Relaxed structures: Ru5Ge

A uniaxial stress strained Ru5Ge along [010]. Positive strain is tensile. The atoms and the rest of the lattice relaxed, so that the only stress is the imposed one.

Ru5Ge (P2/m), relaxed in SOGGA (VASP):
{"group": "P2/m", "cell": {"a": 3.745, "b": 3.759, "c": 6.038, "beta": 108.04}, "sites": [["Ge", "1e", 0.5, 0.5, 0], ["Ru", "1a", 0, 0, 0], ["Ru", "2m", 0.3295, 0, 0.6592], ["Ru", "2n", 0.1757, 0.5, 0.3509]]}

Ru5Ge (P2/m), relaxed in r2SCAN+SOC (our DFT code):
{"group": "P2/m", "cell": {"a": 3.773, "b": 3.785, "c": 6.087, "beta": 108.01}, "sites": [["Ge", "1e", 0.5, 0.5, 0], ["Ru", "1a", 0, 0, 0], ["Ru", "2m", 0.3293, 0, 0.6592], ["Ru", "2n", 0.1765, 0.5, 0.3521]]}

Ru5Ge (P2/m), relaxed in HSE06 (our DFT code):
{"group": "P2/m", "cell": {"a": 3.745, "b": 3.764, "c": 6.064, "beta": 107.9}, "sites": [["Ge", "1e", 0.5, 0.5, 0], ["Ru", "1a", 0, 0, 0], ["Ru", "2m", 0.3272, 0, 0.6556], ["Ru", "2n", 0.178, 0.5, 0.3545]]}

Ru5Ge (P2/m), relaxed in HISS (our DFT code):
{"group": "P2/m", "cell": {"a": 3.727, "b": 3.753, "c": 6.034, "beta": 107.96}, "sites": [["Ge", "1e", 0.5, 0.5, 0], ["Ru", "1a", 0, 0, 0], ["Ru", "2m", 0.3275, 0, 0.6557], ["Ru", "2n", 0.1777, 0.5, 0.3551]]}

Ru5Ge (P2/m), -1% uniaxial strain along [010], relaxed in r2SCAN (our DFT code):
{"group": "P2/m", "cell": {"a": 3.784, "b": 3.746, "c": 6.114, "beta": 107.95}, "sites": [["Ge", "1e", 0.5, 0.5, 0], ["Ru", "1a", 0, 0, 0], ["Ru", "2m", 0.3295, 0, 0.66], ["Ru", "2n", 0.1771, 0.5, 0.3529]]}

Ru5Ge (P2/m), -1% uniaxial strain along [010], relaxed in PBEsol (our DFT code) (doubtful: it relaxed to a cell whose proportions differ from the given one's by over 8%):
{"group": "P2/m", "cell": {"a": 3.768, "b": 3.732, "c": 6.083, "beta": 107.98}, "sites": [["Ge", "1e", 0.5, 0.5, 0], ["Ru", "1a", 0, 0, 0], ["Ru", "2m", 0.3296, 0, 0.66], ["Ru", "2n", 0.1765, 0.5, 0.352]]}

Ru5Ge (P2/m), -1% uniaxial strain along [010], relaxed in SOGGA (VASP):
{"group": "P2/m", "cell": {"a": 3.757, "b": 3.721, "c": 6.063, "beta": 108.0}, "sites": [["Ge", "1e", 0.5, 0.5, 0], ["Ru", "1a", 0, 0, 0], ["Ru", "2m", 0.3297, 0, 0.66], ["Ru", "2n", 0.1762, 0.5, 0.3515]]}

Ru5Ge (P2/m), -1% uniaxial strain along [010], relaxed in r2SCAN+SOC (our DFT code):
{"group": "P2/m", "cell": {"a": 3.785, "b": 3.747, "c": 6.112, "beta": 107.97}, "sites": [["Ge", "1e", 0.5, 0.5, 0], ["Ru", "1a", 0, 0, 0], ["Ru", "2m", 0.3296, 0, 0.6601], ["Ru", "2n", 0.177, 0.5, 0.3527]]}

Ru5Ge (P2/m), -1% uniaxial strain along [010], relaxed in HSE06 (our DFT code):
{"group": "P2/m", "cell": {"a": 3.759, "b": 3.726, "c": 6.084, "beta": 107.88}, "sites": [["Ge", "1e", 0.5, 0.5, 0], ["Ru", "1a", 0, 0, 0], ["Ru", "2m", 0.3276, 0, 0.6567], ["Ru", "2n", 0.1784, 0.5, 0.3551]]}

Ru5Ge (P2/m), +1% uniaxial strain along [010], relaxed in r2SCAN (our DFT code):
{"group": "P2/m", "cell": {"a": 3.761, "b": 3.822, "c": 6.063, "beta": 108.01}, "sites": [["Ge", "1e", 0.5, 0.5, 0], ["Ru", "1a", 0, 0, 0], ["Ru", "2m", 0.3289, 0, 0.6584], ["Ru", "2n", 0.1764, 0.5, 0.3516]]}

Ru5Ge (P2/m), +1% uniaxial strain along [010], relaxed in PBEsol (our DFT code) (doubtful: it relaxed to a cell whose proportions differ from the given one's by over 8%):
{"group": "P2/m", "cell": {"a": 3.746, "b": 3.807, "c": 6.032, "beta": 108.02}, "sites": [["Ge", "1e", 0.5, 0.5, 0], ["Ru", "1a", 0, 0, 0], ["Ru", "2m", 0.3289, 0, 0.6585], ["Ru", "2n", 0.1761, 0.5, 0.3508]]}

Ru5Ge (P2/m), +1% uniaxial strain along [010], relaxed in SOGGA (VASP):
{"group": "P2/m", "cell": {"a": 3.734, "b": 3.796, "c": 6.013, "beta": 108.05}, "sites": [["Ge", "1e", 0.5, 0.5, 0], ["Ru", "1a", 0, 0, 0], ["Ru", "2m", 0.3291, 0, 0.6586], ["Ru", "2n", 0.1756, 0.5, 0.3503]]}

Ru5Ge (P2/m), +1% uniaxial strain along [010], relaxed in r2SCAN+SOC (our DFT code):
{"group": "P2/m", "cell": {"a": 3.762, "b": 3.823, "c": 6.062, "beta": 108.02}, "sites": [["Ge", "1e", 0.5, 0.5, 0], ["Ru", "1a", 0, 0, 0], ["Ru", "2m", 0.329, 0, 0.6585], ["Ru", "2n", 0.1763, 0.5, 0.3515]]}

Ru5Ge (P2/m), +1% uniaxial strain along [010], relaxed in HSE06 (our DFT code):
{"group": "P2/m", "cell": {"a": 3.732, "b": 3.801, "c": 6.044, "beta": 107.9}, "sites": [["Ge", "1e", 0.5, 0.5, 0], ["Ru", "1a", 0, 0, 0], ["Ru", "2m", 0.327, 0, 0.6548], ["Ru", "2n", 0.1776, 0.5, 0.3539]]}

Ru5Ge (P2/m), +1% uniaxial strain along [010], relaxed in HISS (our DFT code):
{"group": "P2/m", "cell": {"a": 3.715, "b": 3.789, "c": 6.013, "beta": 107.95}, "sites": [["Ge", "1e", 0.5, 0.5, 0], ["Ru", "1a", 0, 0, 0], ["Ru", "2m", 0.3274, 0, 0.6549], ["Ru", "2n", 0.1776, 0.5, 0.3545]]}

Ru5Ge (P2/m), +2% uniaxial strain along [010], relaxed in r2SCAN (our DFT code):
{"group": "P2/m", "cell": {"a": 3.75, "b": 3.859, "c": 6.04, "beta": 108.03}, "sites": [["Ge", "1e", 0.5, 0.5, 0], ["Ru", "1a", 0, 0, 0], ["Ru", "2m", 0.3286, 0, 0.6579], ["Ru", "2n", 0.1761, 0.5, 0.351]]}

Ru5Ge (P2/m), +2% uniaxial strain along [010], relaxed in PBEsol (our DFT code) (doubtful: it relaxed to a cell whose proportions differ from the given one's by over 8%):
{"group": "P2/m", "cell": {"a": 3.735, "b": 3.845, "c": 6.008, "beta": 108.04}, "sites": [["Ge", "1e", 0.5, 0.5, 0], ["Ru", "1a", 0, 0, 0], ["Ru", "2m", 0.3287, 0, 0.658], ["Ru", "2n", 0.1758, 0.5, 0.3502]]}

Ru5Ge (P2/m), +2% uniaxial strain along [010], relaxed in SOGGA (VASP):
{"group": "P2/m", "cell": {"a": 3.723, "b": 3.834, "c": 5.989, "beta": 108.07}, "sites": [["Ge", "1e", 0.5, 0.5, 0], ["Ru", "1a", 0, 0, 0], ["Ru", "2m", 0.3289, 0, 0.6581], ["Ru", "2n", 0.1753, 0.5, 0.3497]]}

Ru5Ge (P2/m), +2% uniaxial strain along [010], relaxed in r2SCAN+SOC (our DFT code):
{"group": "P2/m", "cell": {"a": 3.752, "b": 3.861, "c": 6.038, "beta": 108.04}, "sites": [["Ge", "1e", 0.5, 0.5, 0], ["Ru", "1a", 0, 0, 0], ["Ru", "2m", 0.3287, 0, 0.658], ["Ru", "2n", 0.176, 0.5, 0.3509]]}

Ru5Ge (P2/m), +2% uniaxial strain along [010], relaxed in HSE06 (our DFT code):
{"group": "P2/m", "cell": {"a": 3.719, "b": 3.839, "c": 6.024, "beta": 107.86}, "sites": [["Ge", "1e", 0.5, 0.5, 0], ["Ru", "1a", 0, 0, 0], ["Ru", "2m", 0.3265, 0, 0.6542], ["Ru", "2n", 0.1776, 0.5, 0.3533]]}

Ru5Ge (P2/m), +2% uniaxial strain along [010], other dimensions held, relaxed in r2SCAN (our DFT code):
{"group": "P2/m", "cell": {"a": 3.772, "b": 3.859, "c": 6.087, "beta": 107.94}, "sites": [["Ge", "1e", 0.5, 0.5, 0], ["Ru", "1a", 0, 0, 0], ["Ru", "2m", 0.3279, 0, 0.6569], ["Ru", "2n", 0.177, 0.5, 0.3522]]}

Ru5Ge (P2/m), +2% uniaxial strain along [010], other dimensions held, relaxed in PBEsol (our DFT code) (doubtful: it relaxed to a cell whose proportions differ from the given one's by over 8%):
{"group": "P2/m", "cell": {"a": 3.756, "b": 3.845, "c": 6.056, "beta": 107.95}, "sites": [["Ge", "1e", 0.5, 0.5, 0], ["Ru", "1a", 0, 0, 0], ["Ru", "2m", 0.328, 0, 0.6571], ["Ru", "2n", 0.1766, 0.5, 0.3513]]}

Ru5Ge (P2/m), +2% uniaxial strain along [010], other dimensions held, relaxed in SOGGA (VASP):
{"group": "P2/m", "cell": {"a": 3.745, "b": 3.834, "c": 6.037, "beta": 108.0}, "sites": [["Ge", "1e", 0.5, 0.5, 0], ["Ru", "1a", 0, 0, 0], ["Ru", "2m", 0.3283, 0, 0.6573], ["Ru", "2n", 0.176, 0.5, 0.3508]]}

Ru5Ge (P2/m), +2% uniaxial strain along [010], other dimensions held, relaxed in r2SCAN+SOC (our DFT code):
{"group": "P2/m", "cell": {"a": 3.774, "b": 3.861, "c": 6.086, "beta": 107.97}, "sites": [["Ge", "1e", 0.5, 0.5, 0], ["Ru", "1a", 0, 0, 0], ["Ru", "2m", 0.328, 0, 0.6571], ["Ru", "2n", 0.1768, 0.5, 0.3521]]}

Ru5Ge (P2/m), +2% uniaxial strain along [010], other dimensions held, relaxed in HSE06 (our DFT code):
{"group": "P2/m", "cell": {"a": 3.747, "b": 3.839, "c": 6.063, "beta": 107.91}, "sites": [["Ge", "1e", 0.5, 0.5, 0], ["Ru", "1a", 0, 0, 0], ["Ru", "2m", 0.3261, 0, 0.6533], ["Ru", "2n", 0.1777, 0.5, 0.3545]]}
